Crystal record: InAl2N2As (I-4m2)

This crystal was modelled from GaAl2N2As (I-4m2; itself made from AlN by substitution) by replacing Ga by In.

How was it computed?
LDA: plane-wave DFT (Quantum ESPRESSO), gave the structure
PET-OMAD-S: machine-learned potential, relaxed for itself

Computing times, on virtual CPUs of a shared server
Method | k-points | One run
LDA (Quantum ESPRESSO) | 11×11×11 | 2.3 min on 2 CPUs
SCAN (GPAW) | 11×11×11 | not given
PET-OMAD-S | n/a | under 1 s on 1 CPU
One run is the wall time to compute the 6-atom cell from scratch, at fixed geometry with those k-points, plus any analysis of its bands, orbitals and charges, which differs between methods.

The density of states is a broadened average over interpolated bands, and can be 20% or more from the value at the Fermi level itself.

What does the calculation predict?
Property | LDA | PET-OMAD-S
Formation energy (eV/atom) | −0.550 | −0.428
Volume per atom (Å³) | 15.21 | 15.62
Bulk modulus (GPa) | n/a | 118
Density of states at E_F (states/eV per atom) | 0.17 | n/a

It has no band gap in LDA.

What is known of its stability?
At 0 K, PET-OMAD-S finds no imaginary vibration in a supercell of 24 atoms.

Where are the atoms?
The crystal is tetragonal (I-4m2). Its primitive cell in extended XYZ format, in Å:
6
Lattice="0 -3.4645 0 -3.4645 0 0 1.7322 -1.7322 -7.6044" pbc="T T T"
N -1.732 -3.464 -1.283
N -1.732 -3.464 -6.322
Al -1.732 -1.732 -5.405
Al 0 -3.464 -2.2
In -1.732 -1.732 0
As 0 -1.732 -3.802